Relaxed structures: FePb2TaO6

A uniaxial stress strained FePb2TaO6 along [001]. Positive strain is tensile. The atoms and the rest of the lattice relaxed, so that the only stress is the imposed one.

FePb2TaO6 (Fm-3m), -1% uniaxial strain along [001], spin-polarized, not the ground state, relaxed in PBE (VASP):
{"group": "I4/mmm", "cell": {"a": 5.618, "c": 7.996}, "sites": [["Fe", "2a", 0, 0, 0], ["O", "4e", 0, 0, 0.2472], ["O", "8h", 0.2482, 0.2482, 0], ["Pb", "4d", 0, 0.5, 0.25], ["Ta", "2b", 0, 0, 0.5]]}

FePb2TaO6 (Fm-3m), -2% uniaxial strain along [001], spin-polarized, not the ground state, relaxed in PBE (VASP):
{"group": "I4/mmm", "cell": {"a": 5.591, "c": 7.916}, "sites": [["Fe", "2a", 0, 0, 0], ["O", "4e", 0, 0, 0.2464], ["O", "8h", 0.2464, 0.2464, 0], ["Pb", "4d", 0, 0.5, 0.25], ["Ta", "2b", 0, 0, 0.5]]}

FePb2TaO6 (Fm-3m), -3% uniaxial strain along [001], spin-polarized, not the ground state, relaxed in PBE (VASP):
{"group": "I4/mmm", "cell": {"a": 5.774, "c": 7.835}, "sites": [["Fe", "2a", 0, 0, 0], ["O", "4e", 0, 0, 0.2481], ["O", "8h", 0.2458, 0.2458, 0.5], ["Pb", "4d", 0, 0.5, 0.25], ["Ta", "2b", 0, 0, 0.5]]}

FePb2TaO6 (Fm-3m), -3% uniaxial strain along [001], other dimensions held, spin-polarized, not the ground state, relaxed in PBE (VASP):
{"group": "I4/mmm", "cell": {"a": 5.711, "c": 7.835}, "sites": [["Fe", "2a", 0, 0, 0], ["O", "4e", 0, 0, 0.2486], ["O", "8h", 0.2471, 0.2471, 0.5], ["Pb", "4d", 0, 0.5, 0.25], ["Ta", "2b", 0, 0, 0.5]]}
